Relaxed structures from a DFT study of La on C's site in SiC (F-43m)

They can include metastable forms and reference structures, such as a clean host or a free molecule. Learned potentials proposed many of the starting structures, and made any amorphous part.

A periodic cell (C71LaSi72, charge +1), relaxed in r2SCAN:
144
Lattice="-8.7134 -6.535 6.535 -8.7134 -6.535 -6.535 8.7134 -6.535 6.535" pbc="T T T"
Si -6.022 -7.108 -3.832
C -7.648 -7.67 -3.223
C -5.381 -5.459 -3.204
Si -13.037 -10.859 -2.205
Si -10.868 -8.707 -2.188
Si -6.518 -8.783 -2.106
Si -4.286 -6.572 -2.109
Si -8.702 -6.541 -2.143
C -9.802 -11.984 -1.082
C -5.433 -11.982 -1.078
C -11.935 -9.796 -1.094
C -7.63 -9.833 -1.059
C -3.262 -9.803 -1.086
C -9.792 -7.623 -1.083
C -5.437 -7.64 -1.052
C -3.243 -5.441 -1.061
Si -13.04 -13.074 0.006
Si -8.712 -13.063 0.007
Si -10.872 -10.886 -0.001
Si -6.526 -10.907 0.017
Si -2.183 -10.903 -0.014
Si -8.713 -8.719 0.013
Si -4.349 -8.725 0.02
Si -6.528 -6.548 0.025
Si -2.162 -6.527 0.017
Si -4.356 -4.364 0.017
Si -2.193 -2.206 -0.006
C -1.14 -9.741 1.045
C -5.436 -14.151 1.088
C -11.965 -11.985 1.095
C -7.623 -11.983 1.087
C -3.252 -11.98 1.095
C -9.801 -9.804 1.096
C -5.437 -9.812 1.093
C -7.621 -7.634 1.096
C -3.29 -7.595 1.09
C 1.097 -7.615 1.092
C -5.456 -5.443 1.093
C -1.075 -5.443 1.094
C -3.272 -3.285 1.09
C 1.098 -3.269 1.095
C -1.13 -1.144 1.092
La 1.562 -11.65 1.465
Si -8.713 -15.244 2.177
Si -10.87 -13.076 2.187
Si -6.528 -13.056 2.166
Si -2.178 -13.092 2.165
Si -12.998 -10.89 2.195
Si -8.708 -10.898 2.175
Si -4.356 -10.894 2.178
Si -10.883 -8.706 2.175
Si -6.529 -8.723 2.181
Si -2.227 -8.653 2.192
Si 2.198 -8.654 2.186
Si -8.704 -6.543 2.186
Si -4.373 -6.522 2.184
Si 0.005 -6.518 2.189
Si -2.171 -4.358 2.177
Si 2.181 -4.367 2.183
Si -0.008 -2.197 2.168
Si -0.501 -10.422 2.615
C -7.629 -14.127 3.242
C -11.94 -14.176 3.279
C -3.261 -14.161 3.267
C -9.803 -11.976 3.268
C -5.438 -11.979 3.258
C -1.092 -12.019 3.291
C -11.968 -9.793 3.281
C -7.619 -9.823 3.252
C -3.283 -9.795 3.272
C 1.114 -9.783 3.302
C -9.799 -7.632 3.265
C -5.447 -7.624 3.268
C -1.089 -7.597 3.277
C 3.28 -7.613 3.278
C -3.262 -5.445 3.261
C 1.097 -5.445 3.278
C -1.08 -3.274 3.267
C 3.279 -3.299 3.28
Si -6.524 -15.19 4.304
Si -4.347 -13.055 4.344
Si -6.529 -10.897 4.349
Si -8.713 -8.744 4.334
Si -10.864 -15.264 4.368
Si -8.711 -13.058 4.351
Si -10.879 -10.896 4.365
Si -2.203 -10.871 4.398
Si 2.198 -10.897 4.422
Si -4.371 -8.709 4.364
Si -0.019 -8.675 4.402
Si 4.362 -8.709 4.363
Si -6.547 -6.555 4.353
Si -2.183 -6.518 4.366
Si 2.188 -6.523 4.37
Si -0.003 -4.365 4.362
Si 4.373 -4.377 4.367
C -7.675 -16.28 5.393
C -9.798 -14.146 5.449
C -5.438 -14.116 5.435
C -7.623 -11.976 5.442
C -9.798 -9.812 5.445
C -5.442 -9.81 5.448
C -7.62 -7.682 5.399
C -3.265 -7.628 5.449
C 5.448 -7.629 5.446
C -5.43 -5.488 5.442
C -3.267 -11.985 5.453
C 1.1 -11.986 5.462
C -1.083 -9.8 5.475
C 3.279 -9.796 5.457
C 1.1 -7.608 5.459
Si -6.055 -16.912 5.988
Si -8.82 -6.655 6.424
Si -8.714 -15.212 6.529
Si -4.313 -15.207 6.495
Si -2.161 -13.063 6.538
Si -6.528 -13.05 6.525
Si -8.708 -10.892 6.533
Si -4.361 -10.9 6.536
Si -6.543 -8.732 6.524
Si -2.175 -8.71 6.547
Si 2.185 -8.705 6.547
Si 4.368 -6.537 6.538
Si 0.006 -10.887 6.556
C -5.396 -16.304 7.644
C -3.252 -14.142 7.623
C -5.449 -11.98 7.626
C -1.07 -11.987 7.628
C -3.245 -9.834 7.618
C 1.092 -9.794 7.627
C -5.405 -7.664 7.606
C -1.087 -7.623 7.624
Si -4.351 -13.06 8.706
Si -2.16 -10.909 8.716
Si 2.179 -10.884 8.709
Si -4.287 -8.783 8.735
Si 4.365 -8.711 8.7
C -3.268 -11.986 9.792
C 1.097 -11.981 9.809
C -1.081 -9.808 9.797
C 3.269 -9.79 9.769
Si -2.19 -13.081 10.873
Si -0.008 -10.902 10.88
C -1.127 -11.978 11.939

A periodic cell (C35LaSi36, charge +1), relaxed in r2SCAN:
72
Lattice="0 -4.3567 8.7134 8.7134 0 4.3567 -4.3567 8.7134 0" pbc="T T T"
C -1.169 3.342 0.991
La 1.094 1.079 1.833
Si -2.276 4.429 2.131
Si 0.076 6.462 2.131
Si -0.579 2.806 2.627
Si 2.764 -0.627 2.66
C -1.101 5.443 3.229
C 3.254 5.435 3.227
C 1.123 7.602 3.234
C 1.076 -1.137 3.314
C -1.14 1.14 3.287
C 3.321 1.056 3.288
C 1.095 3.316 3.281
Si 6.505 2.186 4.298
Si 4.336 4.358 4.306
Si 2.2 6.529 4.328
Si -0.013 0.024 4.381
Si 4.428 -0.032 4.392
Si 2.187 2.183 4.364
Si -0.008 4.403 4.398
Si -2.183 6.491 4.413
C 1.088 1.116 5.415
C 5.463 1.113 5.436
C -1.103 3.279 5.443
C 3.27 3.278 5.415
C -3.293 5.422 5.448
C 1.107 5.467 5.424
C 5.395 5.487 5.398
C 3.253 7.644 5.428
C 3.277 -1.095 5.451
Si -0.033 -2.161 6.488
Si 2.178 0.029 6.487
Si 6.527 0.029 6.517
Si -0.013 2.192 6.514
Si 4.346 2.191 6.51
Si -2.195 4.35 6.523
Si 2.179 4.364 6.508
Si 0.027 6.542 6.51
Si 4.33 6.545 6.508
C 1.048 -1.027 7.507
C -3.278 3.214 7.545
C -1.054 5.43 7.53
C 5.451 -1.074 7.591
C -1.109 1.093 7.574
C 3.266 1.093 7.584
C 1.091 3.266 7.583
C 5.398 3.296 7.595
C 3.253 5.462 7.597
Si 2.26 -2.054 8.467
Si -0.011 0.015 8.642
Si -0.004 4.358 8.649
Si 6.518 -2.166 8.673
Si 4.357 0.002 8.668
Si -2.203 2.169 8.657
Si 2.18 2.177 8.661
Si 6.459 2.219 8.746
Si 4.322 4.37 8.691
C 5.416 -3.277 9.735
C 1.112 1.048 9.742
C -1.037 3.2 9.715
C 3.281 -1.093 9.76
C 7.595 -1.078 9.759
C 5.416 1.089 9.767
C 3.246 3.259 9.761
Si 4.364 -2.191 10.835
Si 2.188 -0.006 10.842
Si 4.331 2.158 10.844
Si 2.14 4.353 10.814
Si 6.511 0.007 10.854
C 7.529 -3.238 11.86
C 5.417 -1.088 11.936
Si 4.214 4.286 12.818

A periodic cell (C71LaSi72, charge +1), relaxed in r2SCAN:
144
Lattice="-8.7134 -6.535 6.535 -8.7134 -6.535 -6.535 8.7134 -6.535 6.535" pbc="T T T"
C -9.759 -7.584 -5.454
Si -5.923 -7.141 -3.825
C -9.791 -9.791 -3.266
C -7.613 -7.67 -3.191
C -5.403 -5.449 -3.197
Si -8.711 -10.895 -2.171
Si -10.888 -8.712 -2.178
Si -6.496 -8.778 -2.104
Si -4.291 -6.562 -2.104
Si -8.722 -6.543 -2.089
C -9.807 -11.97 -1.081
C -11.981 -9.802 -1.093
C -7.625 -9.83 -1.059
C -3.268 -9.802 -1.095
C -9.813 -7.638 -1.067
C -3.237 -5.432 -1.061
C -5.431 -7.634 -1.034
Si -8.717 -13.051 0.012
Si -10.895 -10.888 0.001
Si -6.528 -10.911 0.013
Si -2.192 -10.893 -0.017
Si -8.712 -8.727 0.017
Si -4.345 -8.724 0.02
Si -6.524 -6.541 0.032
Si -2.156 -6.524 0.01
Si -4.341 -4.345 0.014
Si -2.161 -2.165 -0.011
C -1.141 -9.75 1.045
C -5.437 -14.152 1.091
C -9.808 -14.142 1.089
C -11.988 -11.983 1.092
C -7.622 -11.981 1.093
C -3.259 -11.975 1.091
C -9.809 -9.808 1.092
C -5.439 -9.815 1.088
C -7.622 -7.634 1.095
C -3.286 -7.587 1.082
C 1.081 -7.625 1.091
C -5.445 -5.425 1.092
C -1.071 -5.435 1.087
C 1.098 -3.265 1.09
C -3.25 -3.25 1.089
La 1.036 -12.037 1.918
Si -8.72 -15.233 2.171
Si -4.347 -15.238 2.173
Si -10.882 -13.063 2.185
Si -6.534 -13.064 2.173
Si -2.187 -13.055 2.181
Si -13.065 -10.901 2.177
Si -8.713 -10.899 2.172
Si -4.366 -10.893 2.184
Si -10.901 -8.721 2.171
Si -6.526 -8.725 2.171
Si 2.165 -8.705 2.174
Si -2.249 -8.637 2.196
Si -8.712 -6.545 2.176
Si -4.361 -6.51 2.175
Si 0 -6.517 2.184
Si 2.18 -4.373 2.183
Si -2.159 -4.348 2.168
Si 0.018 -2.189 2.178
Si -0.607 -10.279 2.711
C -7.63 -14.137 3.249
C -7.616 -9.825 3.244
C -5.439 -7.622 3.243
C -3.249 -5.43 3.245
C -5.44 -16.322 3.257
C -11.936 -14.168 3.278
C -3.255 -14.154 3.27
C -9.805 -11.97 3.268
C -5.442 -11.989 3.267
C -11.991 -9.806 3.268
C -3.314 -9.789 3.278
C 1.085 -9.767 3.331
C -9.807 -7.637 3.254
C -1.099 -7.574 3.278
C 3.258 -7.632 3.268
C 1.09 -5.445 3.275
C 3.28 -3.317 3.277
C -1.141 -11.972 3.352
Si -6.537 -15.216 4.319
Si -8.715 -13.061 4.35
Si -6.532 -10.899 4.349
Si -8.711 -8.748 4.311
Si -6.517 -6.541 4.316
Si -4.329 -4.343 4.318
Si -10.868 -15.257 4.363
Si -4.36 -13.071 4.359
Si -10.887 -10.886 4.359
Si -2.246 -10.856 4.434
Si 2.186 -10.886 4.433
Si -4.381 -8.699 4.363
Si -0.033 -8.651 4.427
Si 4.355 -8.713 4.355
Si -2.187 -6.505 4.362
Si 2.18 -6.53 4.362
Si 4.367 -4.385 4.36
C -7.651 -16.287 5.373
C -9.798 -14.151 5.446
C -5.454 -14.161 5.441
C -7.624 -11.979 5.44
C -9.792 -9.796 5.44
C -5.45 -9.809 5.445
C -7.592 -7.679 5.361
C -3.267 -7.621 5.441
C 5.449 -7.621 5.441
C -5.389 -5.466 5.367
C -3.299 -11.991 5.475
C 1.09 -11.979 5.486
C -1.1 -9.788 5.501
C 3.278 -9.789 5.462
C 1.094 -7.596 5.473
C 3.275 -5.454 5.453
Si -6.46 -17.359 6.307
Si -8.798 -6.609 6.258
Si -4.367 -15.252 6.524
Si -8.711 -15.233 6.522
Si -6.541 -13.07 6.527
Si -8.707 -10.89 6.527
Si -4.379 -10.899 6.545
Si -6.536 -8.729 6.519
Si 2.18 -8.699 6.55
Si -4.345 -6.529 6.52
Si 4.362 -6.537 6.535
Si -2.192 -13.076 6.55
Si -0.009 -10.88 6.568
Si -2.187 -8.698 6.556
C -5.471 -16.358 7.617
C -3.28 -14.168 7.625
C -5.464 -11.988 7.621
C -1.087 -11.997 7.626
C -3.248 -9.837 7.617
C 1.09 -9.789 7.63
C -5.395 -7.676 7.578
Si -4.376 -13.076 8.702
Si -2.171 -10.912 8.709
Si 2.18 -10.877 8.712
Si -4.287 -8.787 8.731
C -3.287 -11.993 9.776
C 1.09 -11.978 9.794
C -1.094 -9.799 9.778
Si -2.21 -13.08 10.845
Si -0.012 -10.877 10.85
C -1.153 -11.951 11.888

A periodic cell (C35LaSi36, charge +3), relaxed in r2SCAN:
72
Lattice="0 -4.3567 8.7134 8.7134 0 4.3567 -4.3567 8.7134 0" pbc="T T T"
C -1.112 3.287 1.027
La 1.479 1.401 1.429
Si -2.24 4.397 2.153
Si 0.07 6.473 2.162
Si -0.52 2.671 2.632
Si 2.685 -0.587 2.683
C -1.089 5.427 3.246
C 3.278 5.419 3.238
C 1.128 7.591 3.243
C 1.047 -1.129 3.284
C -1.09 1.064 3.263
C 3.315 1.073 3.275
C 1.118 3.269 3.257
Si 6.534 2.156 4.32
Si 4.362 4.34 4.324
Si 2.19 6.492 4.327
Si -0.001 -0.007 4.367
Si 4.437 -0.038 4.38
Si 2.204 2.179 4.38
Si -0.015 4.369 4.395
Si -2.187 6.473 4.403
C 3.275 -1.11 5.443
C 1.085 1.105 5.412
C 5.476 1.085 5.439
C 3.286 3.261 5.423
C 1.108 5.411 5.424
C 5.428 5.454 5.412
C 3.234 7.566 5.428
C -1.088 3.255 5.454
C -3.275 5.407 5.451
Si -0.014 -2.203 6.5
Si 6.559 -0.012 6.5
Si 2.186 0.057 6.467
Si -0.001 2.177 6.534
Si 4.373 2.178 6.506
Si -2.196 4.323 6.526
Si 2.197 4.333 6.527
Si 0.079 6.523 6.483
Si 4.336 6.514 6.509
C 1.06 -1.074 7.565
C 5.489 -1.097 7.593
C -1.084 1.076 7.602
C 3.283 1.093 7.59
C -3.264 3.194 7.562
C 1.1 3.249 7.602
C 5.438 3.259 7.603
C -1.064 5.392 7.588
C 3.276 5.426 7.604
Si 2.666 -1.708 8.129
Si 6.562 -2.192 8.685
Si 0.005 0.017 8.681
Si 4.43 0.034 8.652
Si -2.187 2.153 8.678
Si 2.196 2.176 8.68
Si 6.493 2.189 8.747
Si 0.037 4.337 8.69
Si 4.345 4.339 8.696
C 5.455 -3.285 9.758
C 3.31 -1.09 9.759
C 7.63 -1.101 9.781
C 1.117 1.061 9.763
C 5.458 1.063 9.786
C -1.063 3.23 9.757
C 3.272 3.241 9.774
Si 2.178 4.331 10.84
Si 4.434 -2.195 10.862
Si 2.204 0.028 10.859
Si 6.553 -0.019 10.875
Si 4.351 2.146 10.851
C 7.58 -3.273 11.91
C 5.457 -1.099 11.96
Si 4.21 4.195 12.89

A periodic cell (C71LaSi72, charge +3), relaxed in r2SCAN:
144
Lattice="-8.7134 -6.535 6.535 -8.7134 -6.535 -6.535 8.7134 -6.535 6.535" pbc="T T T"
Si -6.047 -7.083 -3.869
C -7.656 -7.645 -3.238
C -5.418 -5.449 -3.235
Si -10.873 -8.7 -2.192
Si -6.529 -8.778 -2.104
Si -4.296 -6.563 -2.11
C -9.805 -11.981 -1.082
C -5.441 -11.977 -1.081
C -11.959 -9.794 -1.095
C -7.64 -9.825 -1.064
C -3.266 -9.801 -1.086
C -9.8 -7.622 -1.08
C -5.447 -7.632 -1.061
C -3.253 -5.435 -1.072
Si -13.031 -13.068 0.004
Si -8.715 -13.057 0.013
Si -10.874 -10.884 0.001
Si -6.532 -10.903 0.015
Si -2.193 -10.906 -0.014
Si -8.718 -8.716 0.016
Si -4.355 -8.728 0.013
Si -0.002 -8.667 0.002
Si -6.538 -6.543 0.025
Si -2.167 -6.522 0.009
Si -4.364 -4.361 0.013
Si -2.207 -2.206 -0.011
C -9.804 -14.155 1.091
C -5.444 -14.152 1.091
C -11.97 -11.978 1.093
C -7.627 -11.979 1.091
C -3.263 -11.979 1.092
C -9.807 -9.802 1.094
C -5.444 -9.806 1.093
C -1.115 -9.768 1.058
C -7.625 -7.63 1.095
C -3.289 -7.596 1.081
C 1.089 -7.607 1.092
C -5.458 -5.443 1.092
C -1.08 -5.44 1.089
C -3.285 -3.283 1.09
C 1.089 -3.264 1.09
C -1.142 -1.144 1.095
La 1.453 -11.627 1.46
Si -10.873 -13.07 2.187
Si -6.532 -13.055 2.167
Si -2.194 -13.086 2.162
Si -13.006 -10.883 2.187
Si -8.712 -10.893 2.177
Si -4.364 -10.894 2.176
Si -10.883 -8.709 2.18
Si -6.537 -8.722 2.181
Si -2.243 -8.641 2.191
Si 2.183 -8.645 2.186
Si -8.713 -6.543 2.181
Si -4.377 -6.525 2.178
Si -0.001 -6.509 2.185
Si -2.169 -4.353 2.166
Si 2.171 -4.361 2.179
Si -0.018 -2.198 2.164
Si -0.539 -10.406 2.656
C -7.641 -14.131 3.248
C -3.251 -5.454 3.248
C -11.956 -14.167 3.277
C -3.266 -14.157 3.269
C -9.806 -11.975 3.268
C -5.445 -11.979 3.264
C -1.109 -12.008 3.294
C -11.979 -9.792 3.277
C -7.624 -9.818 3.255
C -3.283 -9.794 3.274
C 1.088 -9.775 3.299
C -9.805 -7.628 3.263
C -5.449 -7.621 3.266
C -1.092 -7.601 3.272
C 3.271 -7.613 3.275
C 1.09 -5.44 3.276
C -1.087 -3.272 3.267
C 3.269 -3.279 3.273
Si -6.529 -15.174 4.291
Si -4.354 -13.058 4.343
Si -6.537 -10.892 4.35
Si -8.72 -8.739 4.33
Si -6.553 -6.549 4.338
Si -4.29 -4.338 4.292
Si -10.872 -15.261 4.371
Si -8.719 -13.052 4.356
Si 0 -13.068 4.401
Si -10.883 -10.89 4.361
Si -2.239 -10.875 4.426
Si 2.183 -10.887 4.427
Si -4.377 -8.703 4.367
Si 4.354 -8.707 4.361
Si -0.021 -8.649 4.422
Si -2.18 -6.521 4.369
Si 2.182 -6.517 4.366
Si -0.007 -4.363 4.36
Si 4.365 -4.369 4.367
C -7.656 -16.308 5.425
C -9.801 -14.149 5.449
C -5.447 -14.136 5.442
C -7.625 -11.975 5.442
C -9.805 -9.806 5.443
C -5.448 -9.805 5.449
C -7.62 -7.666 5.401
C -3.267 -7.623 5.448
C 5.438 -7.626 5.443
C -5.423 -5.471 5.428
C -3.285 -11.991 5.467
C 1.089 -11.979 5.464
C -1.092 -9.796 5.471
C 3.27 -9.794 5.454
C 1.098 -7.601 5.465
Si -6.054 -16.938 5.998
Si -8.853 -6.672 6.411
Si -4.294 -15.18 6.511
Si -2.164 -13.06 6.544
Si -6.538 -13.044 6.531
Si -8.715 -10.889 6.528
Si -4.373 -10.895 6.543
Si -6.551 -8.73 6.52
Si -2.181 -8.703 6.55
Si 2.181 -8.702 6.549
Si 4.357 -6.536 6.534
Si 0.001 -10.884 6.56
C -5.419 -16.308 7.627
C -3.252 -14.137 7.634
C -5.455 -11.977 7.627
C -1.078 -11.982 7.629
C -3.248 -9.828 7.618
C 1.091 -9.792 7.629
C -5.416 -7.649 7.595
Si -4.361 -13.053 8.711
Si -2.166 -10.907 8.72
Si 2.171 -10.889 8.709
Si -4.287 -8.777 8.728
Si -0.006 -8.709 8.71
Si 4.364 -8.704 8.7
C -3.278 -11.98 9.793
C 1.089 -11.978 9.805
C -1.085 -9.803 9.8
C 3.269 -9.793 9.789
Si -2.201 -13.081 10.868
Si -0.017 -10.908 10.873
C -1.134 -11.977 11.935

A periodic cell (C71LaSi72, atomic moments summing to 0.5 μB), relaxed in r2SCAN:
144
Lattice="-8.7134 -6.535 6.535 -8.7134 -6.535 -6.535 8.7134 -6.535 6.535" pbc="T T T"
Si -5.982 -7.038 -3.853
C -7.623 -7.683 -3.213
C -5.406 -5.418 -3.229
Si -10.888 -8.725 -2.174
Si -6.5 -8.778 -2.122
Si -8.715 -6.555 -2.114
Si -4.301 -6.564 -2.12
C -11.971 -9.806 -1.092
C -7.626 -9.833 -1.067
C -3.269 -9.807 -1.09
C -9.805 -7.643 -1.077
C -5.433 -7.64 -1.05
C -3.25 -5.452 -1.067
Si -2.205 -2.218 -0.056
Si -8.711 -13.068 0.008
Si -10.891 -10.9 -0.001
Si -6.529 -10.912 0.011
Si -2.197 -10.893 -0.005
Si -8.711 -8.732 0.014
Si -4.346 -8.726 0.023
Si -6.528 -6.55 0.021
Si -2.163 -6.54 0.013
Si -4.361 -4.369 0.006
C -1.128 -9.766 1.044
C -9.802 -14.158 1.089
C -11.984 -11.99 1.091
C -7.62 -11.989 1.09
C -3.27 -11.991 1.091
C -9.804 -9.821 1.087
C -5.443 -9.816 1.091
C -7.619 -7.64 1.091
C -3.277 -7.608 1.095
C 1.09 -7.634 1.092
C -1.075 -5.454 1.091
C -5.454 -5.447 1.093
C -3.273 -3.285 1.084
C 1.092 -3.289 1.09
C -1.125 -1.141 1.114
La 0.689 -12.41 1.471
Si -10.88 -13.075 2.176
Si -6.534 -13.073 2.175
Si -2.234 -13.092 2.189
Si -13.057 -10.883 2.166
Si -8.712 -10.908 2.171
Si -4.37 -10.897 2.186
Si -10.893 -8.722 2.158
Si -6.53 -8.725 2.18
Si -2.213 -8.68 2.206
Si 2.197 -8.711 2.166
Si -8.709 -6.549 2.168
Si -4.363 -6.529 2.18
Si 0.005 -6.533 2.184
Si -2.175 -4.372 2.166
Si 2.186 -4.385 2.184
Si -0.003 -2.251 2.19
Si -0.491 -10.358 2.671
C -9.802 -7.641 3.217
C -11.944 -14.175 3.275
C -3.273 -14.178 3.279
C -7.625 -14.148 3.25
C -9.802 -11.991 3.258
C -5.442 -11.993 3.268
C -1.12 -12.014 3.309
C -11.977 -9.809 3.266
C -7.619 -9.829 3.252
C -3.312 -9.796 3.274
C 1.142 -9.78 3.304
C -5.449 -7.624 3.262
C -1.088 -7.592 3.278
C 3.265 -7.626 3.259
C 1.094 -5.454 3.273
C -3.257 -5.446 3.251
C -1.092 -3.289 3.279
C 3.28 -3.313 3.275
Si -6.528 -15.228 4.329
Si -8.712 -13.073 4.349
Si -10.891 -10.917 4.346
Si -8.739 -8.755 4.323
Si 4.335 -8.728 4.344
Si -6.518 -6.528 4.349
Si -4.334 -4.352 4.332
Si -10.868 -15.265 4.365
Si -4.358 -13.07 4.363
Si -6.533 -10.905 4.352
Si 2.185 -10.898 4.387
Si -2.203 -10.849 4.388
Si -4.379 -8.709 4.363
Si -0.017 -8.685 4.395
Si -2.182 -6.523 4.36
Si 2.185 -6.54 4.36
Si 0.003 -4.38 4.368
Si 4.37 -4.387 4.363
C -9.837 -18.471 5.408
C -7.621 -16.29 5.392
C -9.797 -14.159 5.447
C -5.442 -14.159 5.439
C -7.617 -11.994 5.44
C -9.801 -9.863 5.432
C -5.446 -9.816 5.45
C -7.571 -7.661 5.42
C -3.266 -7.631 5.445
C 5.393 -7.64 5.431
C -5.393 -5.449 5.397
C -3.272 -11.984 5.455
C 1.092 -11.99 5.46
C -1.085 -9.797 5.492
C 3.267 -9.813 5.453
C 1.097 -7.611 5.463
C -1.092 -5.453 5.454
C 3.272 -5.454 5.451
Si -9.225 -7.05 5.976
Si -6.425 -17.318 6.423
Si -8.701 -15.245 6.52
Si -4.334 -15.231 6.524
Si -6.532 -13.079 6.529
Si -2.173 -13.066 6.542
Si -8.714 -10.923 6.522
Si -4.362 -10.905 6.54
Si -6.529 -8.747 6.534
Si 2.182 -8.716 6.541
Si 4.342 -6.552 6.529
Si -4.346 -6.529 6.52
Si 0.001 -10.885 6.557
Si -2.178 -8.712 6.551
C -5.392 -16.294 7.623
C -3.257 -14.15 7.616
C -5.452 -11.993 7.619
C -1.073 -11.989 7.623
C -3.248 -9.834 7.622
C 1.096 -9.802 7.629
C -5.407 -7.667 7.594
C 3.27 -7.63 7.629
Si -4.36 -13.078 8.701
Si -2.161 -10.912 8.714
Si 2.179 -10.892 8.717
Si -4.301 -8.778 8.734
Si 0.001 -8.713 8.709
Si 4.357 -8.726 8.705
C -3.274 -11.994 9.783
C 1.089 -11.989 9.805
C -1.083 -9.809 9.795
C 3.273 -9.802 9.795
Si -2.207 -13.11 10.856
Si 0.013 -10.882 10.881

A periodic cell (C35LaSi36, charge +2, atomic moments summing to 0.5 μB), relaxed in r2SCAN:
72
Lattice="0 -4.3567 8.7134 8.7134 0 4.3567 -4.3567 8.7134 0" pbc="T T T"
C -1.109 3.256 1.055
Si -2.215 4.362 2.194
Si 0.005 6.483 2.171
Si 2.316 -0.158 2.324
Si -0.429 2.58 2.65
C 1.072 -1.164 3.31
C -1.125 1.025 3.303
C 3.323 1.081 3.305
C 1.128 3.275 3.292
C -1.09 5.422 3.267
C 3.259 5.399 3.265
C 1.067 7.576 3.257
Si 6.48 2.151 4.34
Si 2.113 6.442 4.348
Si 0.009 -0.035 4.357
Si 4.376 -0.027 4.356
Si 2.2 2.161 4.351
Si 4.353 4.325 4.354
Si -0.019 4.353 4.389
Si -2.179 6.495 4.363
C 3.272 -1.113 5.422
C 1.082 1.089 5.416
C 3.271 3.246 5.442
C -3.273 5.404 5.443
C 5.432 5.431 5.438
C 5.455 1.063 5.454
C -1.094 3.246 5.465
C 1.078 5.397 5.46
C 3.215 7.546 5.476
Si -0.01 -2.203 6.466
Si 2.203 0.034 6.465
Si 6.522 -0.024 6.532
Si -0.003 2.161 6.536
Si 4.359 2.173 6.528
Si -2.192 4.334 6.516
Si 2.183 4.316 6.545
Si 0.042 6.536 6.495
Si 4.354 6.496 6.548
C 1.087 -1.076 7.561
C 5.466 -1.111 7.62
C -1.096 1.068 7.614
C 3.275 1.085 7.612
C -3.251 3.23 7.61
C 1.079 3.239 7.618
C 5.432 3.245 7.623
C -1.093 5.405 7.608
C 3.259 5.414 7.623
Si 2.72 -1.677 8.229
Si 6.538 -2.205 8.701
Si 0.003 0.025 8.692
Si 4.414 0.033 8.699
Si -2.175 2.147 8.723
Si 2.17 2.156 8.689
Si 6.504 2.183 8.746
Si -0.007 4.316 8.707
Si 4.34 4.328 8.699
La 0.759 -2.989 9.31
C 5.419 -3.287 9.771
C 3.328 -1.064 9.83
C 7.612 -1.108 9.794
C 1.102 1.049 9.791
C 5.457 1.074 9.818
C -1.049 3.195 9.788
C 3.255 3.23 9.769
Si 4.328 2.115 10.845
Si 2.112 4.299 10.821
Si 4.37 -2.206 10.893
Si 2.181 -0.016 10.879
Si 6.543 -0.029 10.897
C 7.568 -3.301 11.917
C 5.447 -1.107 11.973
Si 3.824 3.77 12.573

A periodic cell (C35LaSi36, charge +2, atomic moments summing to 0.6 μB), relaxed in r2SCAN:
72
Lattice="0 -4.3567 8.7134 8.7134 0 4.3567 -4.3567 8.7134 0" pbc="T T T"
La 0.44 1.294 0.852
C -1.149 3.314 1.105
Si -2.237 4.41 2.213
Si 0.017 6.497 2.179
Si 2.345 -0.128 2.301
Si -0.456 2.722 2.746
C 1.099 -1.135 3.313
C -1.084 1.079 3.287
C 3.333 1.091 3.319
C 1.15 3.316 3.338
C -1.076 5.449 3.292
C 3.286 5.411 3.262
C 1.073 7.594 3.265
Si 2.15 6.481 4.334
Si 0.031 -0.014 4.37
Si 4.38 -0.021 4.38
Si 2.214 2.167 4.38
Si 6.475 2.177 4.357
Si 4.364 4.34 4.364
Si 0.019 4.406 4.431
Si -2.169 6.521 4.387
C 1.104 1.083 5.447
C 5.432 5.462 5.444
C 3.285 -1.106 5.461
C 5.457 1.08 5.466
C -1.067 3.257 5.473
C 3.291 3.259 5.46
C -3.26 5.413 5.461
C 1.131 5.443 5.47
C 3.256 7.606 5.466
Si 0 -2.204 6.497
Si 2.203 0.003 6.522
Si 6.526 0.002 6.542
Si 0.021 2.164 6.55
Si 4.361 2.175 6.547
Si -2.168 4.341 6.529
Si 0.06 6.542 6.514
Si 2.21 4.336 6.556
Si 4.369 6.532 6.556
C 1.087 -1.118 7.631
C 5.475 -1.095 7.628
C -1.073 1.068 7.626
C 3.283 1.068 7.628
C -3.217 3.193 7.572
C 1.111 3.244 7.622
C 5.43 3.263 7.64
C -1.019 5.399 7.568
C 3.279 5.441 7.631
Si 2.563 -1.922 8.444
Si 6.552 -2.188 8.71
Si 0.005 0.021 8.725
Si 4.414 0.017 8.701
Si -2.158 2.154 8.72
Si 2.186 2.15 8.699
Si 0.019 4.319 8.701
Si 4.349 4.348 8.717
Si 6.509 2.2 8.764
C 5.432 -3.278 9.773
C 3.348 -1.055 9.833
C 7.637 -1.1 9.803
C 1.114 1.055 9.808
C 5.483 1.061 9.797
C -1.033 3.205 9.783
C 3.266 3.234 9.778
Si 4.365 2.099 10.829
Si 2.115 4.31 10.826
Si 4.383 -2.198 10.905
Si 2.2 -0.006 10.891
Si 6.564 -0.021 10.902
C 7.557 -3.296 11.921
C 5.455 -1.089 11.977
Si 3.872 3.764 12.522
